Relaxed structures: InGaTe2

One point defect at a time was put into a sheet of InGaTe2: Ga vacancy (site 2 of 2); In vacancy (site 2 of 2). The perfect cell has 36 atoms. Its lattice was held, and the atoms relaxed.

A neutral Ga vacancy (site 2 of 2) in a sheet of InGaTe2, 36-atom cell, spin-polarized, relaxed in PBE (GPAW):
35
Lattice="11.0226 -6.3639 0 0 12.7278 0 0 0 18.5123" pbc="T T F"
Te 6.172 -2.042 6.606
Te 9.708 0 6.606
Te 6.172 2.042 6.606
Te 2.491 4.311 6.646
Te 6.047 6.364 6.646
Te 2.491 8.417 6.646
Te 9.956 -4.512 7.096
Te 2.14 0 7.096
Te 9.956 4.512 7.096
Ga 7.351 0 7.882
Ga 3.677 6.364 7.885
In 7.32 -4.219 8.054
In 3.712 -2.136 8.054
In 11.02 -2.083 8.054
In 3.712 2.136 8.054
In 11.02 2.083 8.054
In 7.32 4.219 8.054
In 0.002 0 9.325
In 7.351 0 10.549
In 3.677 6.364 10.547
Ga 7.35 -4.229 10.698
Ga 3.688 -2.116 10.698
Ga 11.014 -2.114 10.698
Ga 3.688 2.116 10.698
Ga 11.014 2.114 10.698
Ga 7.35 4.229 10.698
Te 9.886 -4.391 11.558
Te 2.28 0 11.558
Te 9.886 4.391 11.558
Te 2.409 4.169 11.923
Te 6.211 6.364 11.923
Te 2.409 8.559 11.923
Te 6.092 -2.181 11.957
Te 9.869 0 11.957
Te 6.092 2.181 11.957

A neutral In vacancy (site 2 of 2) in a sheet of InGaTe2, 36-atom cell, spin-polarized, relaxed in PBE (GPAW):
35
Lattice="11.0226 -6.3639 0 0 12.7278 0 0 0 18.5123" pbc="T T F"
Te 9.758 -4.169 6.549
Te 2.537 0 6.549
Te 9.758 4.169 6.549
Te 6.169 -2.048 6.621
Te 9.715 0 6.621
Te 6.169 2.048 6.621
Te 2.496 4.318 6.598
Te 6.039 6.364 6.598
Te 2.496 8.41 6.598
Ga 0.002 0 7.006
Ga 7.351 0 7.914
Ga 3.677 6.364 7.89
In 3.7 2.194 8.099
In 0.053 4.299 8.099
In 7.276 4.258 8.099
In 0.053 8.428 8.099
In 7.276 8.47 8.099
In 3.7 10.534 8.099
In 3.677 6.364 10.54
In 7.351 0 10.558
Ga 7.425 -4.241 10.743
Ga 10.986 -2.185 10.743
Ga 3.641 -2.056 10.743
Ga 3.641 2.056 10.743
Ga 10.986 2.185 10.743
Ga 7.425 4.241 10.743
Te 9.815 -4.268 11.862
Te 6.084 -2.194 11.932
Te 2.423 0 11.862
Te 9.885 0 11.932
Te 6.084 2.194 11.932
Te 2.408 4.166 11.918
Te 9.815 4.268 11.862
Te 6.215 6.364 11.918
Te 2.408 8.562 11.918
